Relaxed structures: YIn3

Biaxial strain was applied to YIn3 in the (001) plane. Positive strain is tensile. The atoms and the rest of the lattice relaxed, so that the only stress is the imposed one.

YIn3 (Pm-3m), -1.5% biaxial strain in the (001) plane, relaxed in PBEsol (our DFT code):
{"group": "P4/mmm", "cell": {"a": 4.497, "c": 4.612}, "sites": [["In", "1c", 0.5, 0.5, 0], ["In", "2e", 0, 0.5, 0.5], ["Y", "1a", 0, 0, 0]]}

YIn3 (Pm-3m), -1.5% biaxial strain in the (001) plane, relaxed in PBE (Quantum ESPRESSO):
{"group": "P4/mmm", "cell": {"a": 4.564, "c": 4.684}, "sites": [["In", "1c", 0.5, 0.5, 0], ["In", "2e", 0, 0.5, 0.5], ["Y", "1a", 0, 0, 0]]}

YIn3 (Pm-3m), -1.5% biaxial strain in the (001) plane, relaxed in r2SCAN (our DFT code):
{"group": "P4/mmm", "cell": {"a": 4.546, "c": 4.658}, "sites": [["In", "1c", 0.5, 0.5, 0], ["In", "2e", 0, 0.5, 0.5], ["Y", "1a", 0, 0, 0]]}

YIn3 (Pm-3m), -1.5% biaxial strain in the (001) plane, relaxed in LDA (SIESTA):
{"group": "P4/mmm", "cell": {"a": 4.447, "c": 4.561}, "sites": [["In", "1c", 0.5, 0.5, 0], ["In", "2e", 0, 0.5, 0.5], ["Y", "1a", 0, 0, 0]]}

YIn3 (Pm-3m), -3% biaxial strain in the (001) plane, relaxed in PBEsol (our DFT code):
{"group": "P4/mmm", "cell": {"a": 4.429, "c": 4.673}, "sites": [["In", "1c", 0.5, 0.5, 0], ["In", "2e", 0, 0.5, 0.5], ["Y", "1a", 0, 0, 0]]}

YIn3 (Pm-3m), -3% biaxial strain in the (001) plane, relaxed in PBE (Quantum ESPRESSO):
{"group": "P4/mmm", "cell": {"a": 4.495, "c": 4.746}, "sites": [["In", "1c", 0.5, 0.5, 0], ["In", "2e", 0, 0.5, 0.5], ["Y", "1a", 0, 0, 0]]}

YIn3 (Pm-3m), -3% biaxial strain in the (001) plane, relaxed in r2SCAN (our DFT code):
{"group": "P4/mmm", "cell": {"a": 4.477, "c": 4.721}, "sites": [["In", "1c", 0.5, 0.5, 0], ["In", "2e", 0, 0.5, 0.5], ["Y", "1a", 0, 0, 0]]}

YIn3 (Pm-3m), -3% biaxial strain in the (001) plane, relaxed in LDA (SIESTA):
{"group": "P4/mmm", "cell": {"a": 4.379, "c": 4.623}, "sites": [["In", "1c", 0.5, 0.5, 0], ["In", "2e", 0, 0.5, 0.5], ["Y", "1a", 0, 0, 0]]}

YIn3 (Pm-3m), -4.5% biaxial strain in the (001) plane, relaxed in PBEsol (our DFT code):
{"group": "P4/mmm", "cell": {"a": 4.36, "c": 4.744}, "sites": [["In", "1c", 0.5, 0.5, 0], ["In", "2e", 0, 0.5, 0.5], ["Y", "1a", 0, 0, 0]]}

YIn3 (Pm-3m), -4.5% biaxial strain in the (001) plane, relaxed in PBE (Quantum ESPRESSO):
{"group": "P4/mmm", "cell": {"a": 4.425, "c": 4.823}, "sites": [["In", "1c", 0.5, 0.5, 0], ["In", "2e", 0, 0.5, 0.5], ["Y", "1a", 0, 0, 0]]}

YIn3 (Pm-3m), -4.5% biaxial strain in the (001) plane, relaxed in r2SCAN (our DFT code):
{"group": "P4/mmm", "cell": {"a": 4.408, "c": 4.795}, "sites": [["In", "1c", 0.5, 0.5, 0], ["In", "2e", 0, 0.5, 0.5], ["Y", "1a", 0, 0, 0]]}

YIn3 (Pm-3m), -4.5% biaxial strain in the (001) plane, relaxed in LDA (SIESTA):
{"group": "P4/mmm", "cell": {"a": 4.311, "c": 4.695}, "sites": [["In", "1c", 0.5, 0.5, 0], ["In", "2e", 0, 0.5, 0.5], ["Y", "1a", 0, 0, 0]]}

YIn3 (Pm-3m), -4.5% biaxial strain in the (001) plane, other dimensions held, relaxed in PBEsol (our DFT code):
{"group": "P4/mmm", "cell": {"a": 4.36, "c": 4.565}, "sites": [["In", "1c", 0.5, 0.5, 0], ["In", "2e", 0, 0.5, 0.5], ["Y", "1a", 0, 0, 0]]}

YIn3 (Pm-3m), -4.5% biaxial strain in the (001) plane, other dimensions held, relaxed in PBE (Quantum ESPRESSO):
{"group": "P4/mmm", "cell": {"a": 4.425, "c": 4.634}, "sites": [["In", "1c", 0.5, 0.5, 0], ["In", "2e", 0, 0.5, 0.5], ["Y", "1a", 0, 0, 0]]}

YIn3 (Pm-3m), -4.5% biaxial strain in the (001) plane, other dimensions held, relaxed in r2SCAN (our DFT code):
{"group": "P4/mmm", "cell": {"a": 4.408, "c": 4.615}, "sites": [["In", "1c", 0.5, 0.5, 0], ["In", "2e", 0, 0.5, 0.5], ["Y", "1a", 0, 0, 0]]}

YIn3 (Pm-3m), -4.5% biaxial strain in the (001) plane, other dimensions held, relaxed in LDA (SIESTA):
{"group": "P4/mmm", "cell": {"a": 4.311, "c": 4.515}, "sites": [["In", "1c", 0.5, 0.5, 0], ["In", "2e", 0, 0.5, 0.5], ["Y", "1a", 0, 0, 0]]}
